Relaxed structures: TiC

Superlattices of TiC and NbC were built with (001) interfaces. Each has n planes of Ti and then n of Nb, and n was varied. Each stands free: its atoms and lattice relaxed, so the two kinds of layer share one in-plane lattice. The two pure crystals are given unstrained, in the same structure.

TiNbC2 (P4/mmm), 1 + 1 superlattice, relaxed in PBEsol (our DFT code):
{"group": "P4/mmm", "cell": {"a": 3.099, "c": 4.373}, "sites": [["C", "1b", 0, 0, 0.5], ["C", "1c", 0.5, 0.5, 0], ["Nb", "1a", 0, 0, 0], ["Ti", "1d", 0.5, 0.5, 0.5]]}

TiNbC2 (P4/mmm), 1 + 1 superlattice, relaxed in PBE (VASP):
{"group": "P4/mmm", "cell": {"a": 3.124, "c": 4.409}, "sites": [["C", "1b", 0, 0, 0.5], ["C", "1c", 0.5, 0.5, 0], ["Nb", "1a", 0, 0, 0], ["Ti", "1d", 0.5, 0.5, 0.5]]}

TiNbC2 (P4/mmm), 1 + 1 superlattice, relaxed in r2SCAN (our DFT code):
{"group": "P4/mmm", "cell": {"a": 3.122, "c": 4.405}, "sites": [["C", "1b", 0, 0, 0.5], ["C", "1c", 0.5, 0.5, 0], ["Nb", "1a", 0, 0, 0], ["Ti", "1d", 0.5, 0.5, 0.5]]}

TiNbC2 (P4/nmm), 2 + 2 superlattice, relaxed in PBEsol (our DFT code):
{"group": "P4/nmm", "origin": 2, "cell": {"a": 3.101, "c": 8.742}, "sites": [["C", "2c", 0.25, 0.25, 0.1217], ["C", "2c", 0.25, 0.25, 0.6291], ["Nb", "2c", 0.25, 0.25, 0.3677], ["Ti", "2c", 0.25, 0.25, 0.8803]]}
